Relaxed structures: CO2

Hydrostatic pressure was applied to CO2. The atoms and the lattice relaxed at each pressure.

CO2 (P3221), at 2.5 GPa, relaxed in PBEsol (VASP):
{"group": "P3_221", "cell": {"a": 4.008, "c": 4.581}, "sites": [["C", "3a", 0, 0.462, "1/3"], ["O", "6c", 0.1028, 0.7114, 0.5719]]}

CO2 (P3221), at 5 GPa, relaxed in PBEsol (VASP):
{"group": "P3_221", "cell": {"a": 3.989, "c": 4.569}, "sites": [["C", "3a", 0, 0.461, "1/3"], ["O", "6c", 0.1007, 0.7101, 0.5726]]}

CO2 (P3221), at 7.5 GPa, relaxed in PBEsol (VASP):
{"group": "P3_221", "cell": {"a": 3.971, "c": 4.558}, "sites": [["C", "3a", 0, 0.4601, "1/3"], ["O", "6c", 0.0987, 0.7089, 0.5733]]}

CO2 (P3221), at 10 GPa, relaxed in PBEsol (VASP):
{"group": "P3_221", "cell": {"a": 3.954, "c": 4.547}, "sites": [["C", "3a", 0, 0.4592, "1/3"], ["O", "6c", 0.0968, 0.7078, 0.5739]]}
